Relaxed structures: W2S3Te

One point defect at a time was put into W2S3Te: W vacancy (site 3 of 3); S-on-W antisite (site 3 of 3). The perfect cell has 24 atoms. Its lattice was held, and the atoms relaxed.

A neutral W vacancy (site 3 of 3) in W2S3Te (Imm2), 24-atom cell, relaxed in PBE+D3(BJ) (GPAW):
23
Lattice="3.2314 0 -5.5563 3.2314 0 5.5563 1.6157 -12.8817 2.7781" pbc="T T T"
W 3.151 0 -3.616
W 3.229 -6.447 -1.906
S 3.204 -1.544 -1.81
S 4.85 -7.95 -0.983
Te 4.848 -4.447 -0.97
W 1.615 0 -0.952
W 1.618 -6.435 0.865
W 4.845 -6.434 0.872
S 4.82 -11.338 0.968
S 4.847 -1.56 1.017
S 1.615 -1.504 0.997
Te 3.231 -8.449 1.801
Te 6.464 -8.435 1.808
S 3.229 -4.927 1.793
S 6.465 -4.931 1.795
W 3.312 0 1.94
W 3.234 -6.446 3.643
S 3.259 -1.544 3.745
S 3.231 -11.378 3.775
S 6.463 -11.322 3.795
S 4.845 -7.955 4.571
Te 4.846 -4.433 4.579
S 4.875 -11.337 6.523

A neutral S-on-W antisite (site 3 of 3) in W2S3Te (Imm2), 24-atom cell, relaxed in PBE+D3(BJ) (GPAW):
24
Lattice="3.2314 0 -5.5563 3.2314 0 5.5563 1.6157 -12.8817 2.7781" pbc="T T T"
W 3.248 0 -3.686
W 3.269 -6.447 -1.913
S 3.211 -1.554 -1.881
S 4.887 -7.955 -0.985
Te 4.887 -4.463 -0.985
W 1.591 0 -0.941
S 4.194 0 -0.511
S 4.826 -11.327 0.897
W 1.656 -6.435 0.862
W 4.885 -6.434 0.865
S 4.891 -1.569 1.014
S 1.633 -1.548 0.965
Te 3.269 -8.425 1.789
Te 6.503 -8.419 1.793
S 3.269 -4.926 1.791
S 6.502 -4.927 1.793
W 3.272 0 1.936
W 3.271 -6.447 3.64
S 3.249 -11.334 3.743
S 3.269 -1.537 3.722
S 6.506 -11.313 3.792
S 4.885 -7.956 4.569
Te 4.885 -4.456 4.568
S 4.884 -11.344 6.5
